Relaxed structures: IrPTe

In IrPTe, one P atom in 8 was replaced by S, As or Se. All runs used one cell of 24 atoms, in which the atoms and the lattice relaxed.

IrPTe (Pca21), relaxed in r2SCAN+D3(BJ):
{"group": "Pca2_1", "cell": {"a": 6.037, "b": 6.07, "c": 6.028}, "sites": [["Ir", "4a", 0.0201, 0.2232, 0.4994], ["P", "4a", 0.122, 0.1186, 0.8695], ["Te", "4a", 0.1164, 0.6407, 0.608]]}

S substituting for P in IrPTe (Pca21), 1 in 8, relaxed in r2SCAN:
24
Lattice="-6.0649 0.0017 -6.0515 6.0766 -0.014 -6.0632 0.0021 -6.0918 6.0512" pbc="T T T"
Ir -0.119 -1.383 -9.088
P -0.732 -0.735 -6.848
Ir 0.134 -4.753 -6.103
Ir -2.9 -1.354 -6.064
Ir 3.172 -1.361 -6.067
Te -2.297 -3.893 -5.394
Te 0.735 -2.206 -5.403
S 0.744 -5.37 -3.821
P -2.286 -0.724 -3.825
P 3.768 -0.744 -3.826
Ir -3.152 -4.753 -3.043
Ir 2.945 -4.75 -3.042
Ir -0.122 -1.356 -3.042
Te 5.355 -3.91 -2.381
Te -3.752 -2.201 -2.362
Te 2.315 -2.212 -2.366
Te -0.778 -3.842 -2.31
P -3.765 -5.377 -0.805
P 2.319 -5.38 -0.791
P -0.741 -0.727 -0.801
Ir 0.146 -4.75 -0.022
Te -2.302 -3.887 0.651
Te 0.729 -2.2 0.657
P 0.752 -5.383 2.217

S substituting for P in IrPTe (Pca21), 1 in 8, relaxed in PBEsol:
24
Lattice="-6.0247 0.0015 -6.0086 6.0372 -0.0136 -6.0212 0.0013 -6.0472 6.0088" pbc="T T T"
Ir -0.119 -1.365 -9.024
P -0.734 -0.723 -6.808
Ir 0.139 -4.718 -6.047
Ir 3.156 -1.352 -6.023
Ir -2.877 -1.345 -6.019
Te -2.277 -3.858 -5.353
Te 0.738 -2.196 -5.361
S 0.741 -5.335 -3.798
P -2.264 -0.713 -3.806
P 3.75 -0.731 -3.807
Ir -3.134 -4.717 -3.019
Ir 2.912 -4.717 -3.02
Ir -0.123 -1.345 -3.018
Te 5.315 -3.876 -2.36
Te -0.773 -3.811 -2.294
Te -3.732 -2.191 -2.341
Te 2.295 -2.202 -2.345
P -3.747 -5.343 -0.805
P 2.296 -5.348 -0.794
P -0.742 -0.717 -0.801
Ir 0.147 -4.715 -0.02
Te -2.282 -3.853 0.653
Te 0.731 -2.191 0.657
P 0.754 -5.35 2.194

S substituting for P in IrPTe (Pca21), 1 in 8, relaxed in r2SCAN+D3(BJ):
24
Lattice="-6.0369 0.0017 -6.023 6.0488 -0.0137 -6.0349 0.0018 -6.0609 6.0229" pbc="T T T"
Ir -0.118 -1.377 -9.045
P -0.729 -0.731 -6.817
Ir 0.134 -4.726 -6.071
Ir 3.157 -1.357 -6.038
Ir -2.887 -1.349 -6.035
Te -2.286 -3.871 -5.368
Te 0.733 -2.196 -5.377
S 0.741 -5.343 -3.804
P -2.275 -0.721 -3.807
P 3.751 -0.74 -3.809
Ir -3.137 -4.726 -3.028
Ir 2.929 -4.723 -3.028
Ir -0.121 -1.351 -3.028
Te 5.33 -3.889 -2.37
Te -3.735 -2.191 -2.35
Te 2.303 -2.202 -2.355
Te -0.774 -3.821 -2.3
P 2.307 -5.352 -0.788
P -3.748 -5.348 -0.801
P -0.738 -0.725 -0.797
Ir 0.145 -4.724 -0.022
Te -2.291 -3.866 0.649
Te 0.727 -2.19 0.654
P 0.749 -5.355 2.206

As substituting for P in IrPTe (Pca21), 1 in 8, relaxed in r2SCAN:
24
Lattice="-6.0928 0.0004 -6.0852 6.0728 0.0202 -6.0652 0 -6.1252 6.0855" pbc="T T T"
Ir -0.162 -1.398 -9.096
P -0.761 -0.721 -6.864
Ir 0.091 -4.729 -6.125
Ir -2.936 -1.35 -6.076
Ir 3.152 -1.344 -6.07
Te -2.349 -3.908 -5.416
Te 0.692 -2.185 -5.422
As 0.733 -5.383 -3.826
P -2.299 -0.718 -3.825
P 3.772 -0.723 -3.815
Ir -3.173 -4.754 -3.039
Ir 2.961 -4.726 -3.009
Ir -0.131 -1.361 -3.039
Te 5.378 -3.915 -2.381
Te -3.762 -2.195 -2.381
Te 2.326 -2.186 -2.366
Te -0.751 -3.883 -2.343
P -3.795 -5.391 -0.798
P 2.302 -5.379 -0.775
P -0.748 -0.72 -0.797
Ir 0.115 -4.756 0.001
Te -2.34 -3.923 0.663
Te 0.697 -2.202 0.661
P 0.747 -5.403 2.244

As substituting for P in IrPTe (Pca21), 1 in 8, relaxed in PBEsol:
24
Lattice="-6.0568 0.0007 -6.0471 6.0335 0.0238 -6.0239 0 -6.0841 6.0478" pbc="T T T"
Ir -0.17 -1.386 -9.033
P -0.766 -0.707 -6.826
Ir 0.092 -4.693 -6.083
Ir -2.917 -1.338 -6.031
Ir 3.135 -1.332 -6.026
Te -2.332 -3.872 -5.376
Te 0.691 -2.173 -5.382
As 0.732 -5.349 -3.805
P -2.279 -0.706 -3.807
P 3.754 -0.71 -3.796
Ir -3.16 -4.721 -3.016
Ir 2.937 -4.691 -2.982
Ir -0.135 -1.351 -3.016
Te 5.34 -3.882 -2.361
Te -3.746 -2.184 -2.362
Te -0.756 -3.847 -2.32
Te 2.305 -2.175 -2.345
P -3.78 -5.36 -0.8
P 2.281 -5.347 -0.775
P -0.751 -0.708 -0.799
Ir 0.118 -4.723 0.005
Te -2.322 -3.891 0.663
Te 0.697 -2.193 0.662
P 0.751 -5.374 2.222

As substituting for P in IrPTe (Pca21), 1 in 8, relaxed in r2SCAN+D3(BJ):
24
Lattice="-6.0654 0.0004 -6.0577 6.045 0.0207 -6.0372 0 -6.0947 6.058" pbc="T T T"
Ir -0.161 -1.392 -9.055
P -0.759 -0.717 -6.834
Ir 0.09 -4.702 -6.096
Ir -2.924 -1.346 -6.047
Ir 3.137 -1.34 -6.042
Te -2.338 -3.886 -5.391
Te 0.689 -2.175 -5.397
As 0.729 -5.355 -3.809
P -2.289 -0.715 -3.808
P 3.755 -0.72 -3.798
Ir -3.159 -4.727 -3.025
Ir 2.947 -4.7 -2.995
Ir -0.13 -1.357 -3.025
Te 5.353 -3.895 -2.369
Te -3.745 -2.185 -2.37
Te 2.315 -2.176 -2.355
Te -0.749 -3.862 -2.332
P -3.779 -5.363 -0.795
P 2.291 -5.351 -0.772
P -0.745 -0.717 -0.793
Ir 0.114 -4.729 0.001
Te -2.329 -3.902 0.66
Te 0.695 -2.193 0.659
P 0.745 -5.376 2.233

Se substituting for P in IrPTe (Pca21), 1 in 8, relaxed in r2SCAN:
24
Lattice="-6.0961 0.0025 -6.0832 6.0848 0.0098 -6.0719 0.002 -6.1217 6.0837" pbc="T T T"
Ir -0.159 -1.41 -9.102
P -0.755 -0.73 -6.869
Ir 0.105 -4.742 -6.155
Ir -2.927 -1.346 -6.084
Ir 3.17 -1.346 -6.08
Te -2.323 -3.891 -5.409
Te 0.721 -2.197 -5.424
Se 0.722 -5.365 -3.819
P -2.293 -0.722 -3.836
P 3.766 -0.741 -3.825
Ir -3.175 -4.771 -3.052
Ir -0.129 -1.356 -3.054
Ir 2.982 -4.74 -3.02
Te 5.373 -3.915 -2.384
Te -3.779 -2.208 -2.372
Te 2.313 -2.207 -2.358
Te -0.824 -3.819 -2.279
P -3.787 -5.395 -0.812
P 2.327 -5.386 -0.773
P -0.747 -0.725 -0.807
Ir 0.139 -4.77 -0.014
Te -2.315 -3.904 0.663
Te 0.725 -2.216 0.663
P 0.757 -5.411 2.227

Se substituting for P in IrPTe (Pca21), 1 in 8, relaxed in PBEsol:
24
Lattice="-6.0572 0.0029 -6.0423 6.0444 0.0134 -6.0296 0.0011 -6.0785 6.0442" pbc="T T T"
Ir -0.164 -1.393 -9.037
P -0.759 -0.715 -6.828
Ir 0.105 -4.703 -6.103
Ir -2.906 -1.334 -6.038
Ir 3.152 -1.334 -6.035
Te -2.304 -3.854 -5.367
Te 0.723 -2.186 -5.382
Se 0.718 -5.328 -3.795
P -2.272 -0.71 -3.818
P 3.748 -0.728 -3.806
Ir -3.158 -4.734 -3.028
Ir 2.953 -4.703 -2.993
Ir -0.13 -1.346 -3.03
Te 5.335 -3.881 -2.364
Te -3.762 -2.197 -2.353
Te -0.824 -3.785 -2.259
Te 2.292 -2.194 -2.336
P -3.771 -5.362 -0.812
P 2.304 -5.352 -0.774
P -0.749 -0.714 -0.808
Ir 0.139 -4.735 -0.01
Te -2.297 -3.871 0.667
Te 0.725 -2.207 0.664
P 0.761 -5.38 2.204

Se substituting for P in IrPTe (Pca21), 1 in 8, relaxed in r2SCAN+D3(BJ):
24
Lattice="-6.0678 0.0026 -6.0545 6.0566 0.0103 -6.0433 0.0017 -6.091 6.0554" pbc="T T T"
Ir -0.158 -1.404 -9.06
P -0.753 -0.726 -6.837
Ir 0.104 -4.715 -6.123
Ir -2.914 -1.341 -6.054
Ir 3.155 -1.341 -6.051
Te -2.311 -3.869 -5.383
Te 0.719 -2.187 -5.398
Se 0.719 -5.337 -3.801
P -2.283 -0.72 -3.818
P 3.75 -0.737 -3.808
Ir -3.16 -4.743 -3.037
Ir 2.967 -4.714 -3.005
Ir -0.128 -1.352 -3.039
Te 5.348 -3.894 -2.373
Te -3.763 -2.199 -2.361
Te -0.82 -3.798 -2.268
Te 2.302 -2.197 -2.347
P -3.77 -5.367 -0.808
P 2.315 -5.358 -0.77
P -0.744 -0.722 -0.804
Ir 0.138 -4.743 -0.013
Te -2.304 -3.883 0.661
Te 0.722 -2.206 0.66
P 0.754 -5.383 2.216
